Relaxed structures: Li6AsSb

Films of Li6AsSb with (11-20) faces were cut to different thicknesses. Each has the bulk's composition, and bare surfaces. The in-plane lattice was held at the bulk's, and all atoms relaxed.

Li6AsSb (P-6m2), relaxed in PBEsol (GPAW):
{"group": "P-6m2", "cell": {"a": 4.515, "c": 8.035}, "sites": [["As", "1b", 0, 0, 0.5], ["Li", "1e", "2/3", "1/3", 0], ["Li", "1f", "2/3", "1/3", 0.5], ["Li", "2g", 0, 0, 0.172], ["Li", "2h", "1/3", "2/3", 0.3425], ["Sb", "1c", "1/3", "2/3", 0]]}

The (11-20) surface of Li6AsSb (P-6m2), 4.5 Å film, relaxed in PBEsol (GPAW):
16
Lattice="8.0353 0 0 0 7.8204 0 0 0 15.2485" pbc="T T F"
Li 4.018 3.466 6.299
Li 0 4.151 6.264
Sb 0 6.741 6.637
Li 2.708 6.674 6.654
Li 5.327 6.674 6.654
Li 1.469 1.236 6.772
Li 6.566 1.236 6.772
As 4.018 1.104 7.014
As 4.018 5.014 8.234
Li 1.469 5.146 8.477
Li 6.566 5.146 8.477
Sb 0 2.831 8.611
Li 2.708 2.763 8.595
Li 5.327 2.763 8.595
Li 4.018 7.376 8.949
Li 0 0.241 8.985

The (11-20) surface of Li6AsSb (P-6m2), 4.5 Å film, relaxed in r2SCAN (VASP):
16
Lattice="8.0532 0 0 0 7.8177 0 0 0 15.2485" pbc="T T F"
Li 4.027 3.454 6.312
Li 0 4.16 6.259
Sb 0 6.739 6.644
Li 2.719 6.674 6.662
Li 5.334 6.674 6.662
Li 1.47 1.233 6.769
Li 6.583 1.233 6.769
As 4.027 1.103 7.026
As 4.027 5.012 8.222
Li 1.47 5.142 8.479
Li 6.583 5.142 8.479
Sb 0 2.83 8.605
Li 2.719 2.765 8.586
Li 5.334 2.765 8.586
Li 4.027 7.363 8.937
Li 0 0.252 8.989

The (11-20) surface of Li6AsSb (P-6m2), 6.7 Å film, relaxed in PBEsol (GPAW):
24
Lattice="8.0353 0 0 0 7.8204 0 0 0 17.497" pbc="T T F"
Sb 0 6.687 6.33
Li 0 4.125 6.42
Li 1.492 1.212 6.548
Li 6.544 1.212 6.548
As 4.018 1.172 6.609
Li 4.018 3.634 6.625
Li 2.667 6.695 6.707
Li 5.368 6.695 6.707
Li 2.761 2.398 8.748
Li 5.274 2.398 8.748
Sb 0 2.7 8.748
As 4.018 5.165 8.748
Li 1.351 5.275 8.748
Li 6.684 5.275 8.748
Li 0 7.818 8.748
Li 4.018 7.775 8.748
Li 2.667 6.695 10.79
Li 5.368 6.695 10.79
Li 1.492 1.212 10.949
As 4.018 1.172 10.888
Li 6.544 1.212 10.949
Li 4.018 3.634 10.872
Li 0 4.125 11.077
Sb 0 6.687 11.167

The (11-20) surface of Li6AsSb (P-6m2), 9.0 Å film, relaxed in PBEsol (GPAW):
32
Lattice="8.0353 0 0 0 7.8204 0 0 0 19.7454" pbc="T T F"
Li 0 4.115 6.251
Sb 0 6.677 6.416
Li 1.483 1.217 6.587
Li 6.552 1.217 6.587
Li 4.018 3.635 6.577
As 4.018 1.183 6.795
Li 2.694 6.722 6.778
Li 5.341 6.722 6.778
Sb 0 2.688 8.551
Li 1.371 5.211 8.646
As 4.018 5.195 8.603
Li 6.665 5.211 8.646
Li 0 0.02 8.815
Li 2.735 2.483 8.778
Li 5.3 2.483 8.778
Li 4.018 7.784 8.959
Li 4.018 3.874 10.786
Li 0 3.93 10.931
Li 2.735 6.393 10.968
Li 5.3 6.393 10.968
Li 1.371 1.301 11.1
As 4.018 1.285 11.142
Li 6.665 1.301 11.1
Sb 0 6.598 11.194
Li 2.694 2.812 12.968
Li 5.341 2.812 12.968
As 4.018 5.093 12.951
Li 1.483 5.127 13.158
Li 6.552 5.127 13.158
Li 4.018 7.545 13.168
Sb 0 2.767 13.33
Li 0 0.205 13.494

The (11-20) surface of Li6AsSb (P-6m2), 9.0 Å film, relaxed in r2SCAN (VASP):
32
Lattice="8.0532 0 0 0 7.8177 0 0 0 19.7454" pbc="T T F"
Li 0 4.122 6.238
Sb 0 6.682 6.414
Li 1.505 1.213 6.59
Li 6.548 1.213 6.59
Li 4.027 3.63 6.589
As 4.027 1.185 6.81
Li 2.702 6.725 6.776
Li 5.351 6.725 6.776
Sb 0 2.69 8.544
Li 1.379 5.21 8.638
As 4.027 5.194 8.606
Li 6.674 5.21 8.638
Li 0 0.019 8.819
Li 2.751 2.478 8.776
Li 5.302 2.478 8.776
Li 4.027 7.771 8.953
Li 4.027 3.862 10.792
Li 0 3.928 10.927
Li 2.751 6.387 10.97
Li 5.302 6.387 10.97
Li 1.379 1.301 11.108
As 4.027 1.285 11.14
Li 6.674 1.301 11.108
Sb 0 6.599 11.201
As 4.027 5.093 12.936
Li 2.702 2.816 12.97
Li 5.351 2.816 12.97
Li 1.505 5.122 13.156
Li 6.548 5.122 13.156
Li 4.027 7.538 13.157
Sb 0 2.773 13.332
Li 0 0.213 13.508

The (11-20) surface of Li6AsSb (P-6m2), 11.2 Å film, relaxed in PBEsol (GPAW):
40
Lattice="8.0353 0 0 0 7.8204 0 0 0 21.9939" pbc="T T F"
Li 0 4.115 6.294
Sb 0 6.676 6.317
Li 1.491 1.227 6.552
Li 6.544 1.227 6.552
Li 4.018 3.656 6.62
As 4.018 1.195 6.749
Li 2.681 6.728 6.772
Li 5.354 6.728 6.772
Sb 0 2.677 8.594
Li 0 0.009 8.694
Li 1.356 5.231 8.68
As 4.018 5.189 8.713
Li 6.679 5.231 8.68
Li 2.761 2.501 8.797
Li 5.275 2.501 8.797
Li 4.018 7.786 8.903
Li 1.394 1.258 10.997
As 4.018 1.321 10.997
Li 6.641 1.258 10.997
Li 0 3.904 10.997
Li 4.018 3.885 10.997
Li 2.724 6.445 10.997
Li 5.311 6.445 10.997
Sb 0 6.539 10.997
Li 4.018 7.786 13.091
Li 2.761 2.501 13.197
Li 5.275 2.501 13.197
Li 0 0.009 13.3
Li 1.356 5.231 13.314
As 4.018 5.189 13.281
Li 6.679 5.231 13.314
Sb 0 2.677 13.4
As 4.018 1.195 15.245
Li 2.681 6.728 15.222
Li 5.354 6.728 15.222
Li 1.491 1.227 15.442
Li 6.544 1.227 15.442
Li 4.018 3.656 15.373
Li 0 4.115 15.699
Sb 0 6.676 15.677

The (11-20) surface of Li6AsSb (P-6m2), 11.2 Å film, relaxed in r2SCAN (VASP):
40
Lattice="8.0532 0 0 0 7.8177 0 0 0 21.9939" pbc="T T F"
Li 0 4.116 6.297
Sb 0 6.674 6.317
Li 1.51 1.22 6.541
Li 6.544 1.22 6.541
Li 4.027 3.641 6.643
As 4.027 1.194 6.767
Li 2.695 6.724 6.779
Li 5.358 6.724 6.779
Sb 0 2.676 8.594
Li 0 0.013 8.69
Li 1.361 5.225 8.675
As 4.027 5.194 8.714
Li 6.692 5.225 8.675
Li 2.771 2.493 8.8
Li 5.282 2.493 8.8
Li 4.027 7.781 8.902
Li 1.399 1.266 10.997
As 4.027 1.316 10.997
Li 6.654 1.266 10.997
Li 0 3.92 10.997
Li 4.027 3.888 10.997
Sb 0 6.548 10.997
Li 2.731 6.464 10.997
Li 5.322 6.464 10.997
Li 4.027 7.781 13.092
Li 2.771 2.493 13.194
Li 5.282 2.493 13.194
Li 0 0.013 13.304
Li 1.361 5.225 13.319
As 4.027 5.194 13.28
Li 6.692 5.225 13.319
Sb 0 2.676 13.4
As 4.027 1.194 15.227
Li 2.695 6.724 15.214
Li 5.358 6.724 15.214
Li 4.027 3.641 15.351
Li 1.51 1.22 15.453
Li 6.544 1.22 15.453
Li 0 4.116 15.697
Sb 0 6.674 15.676
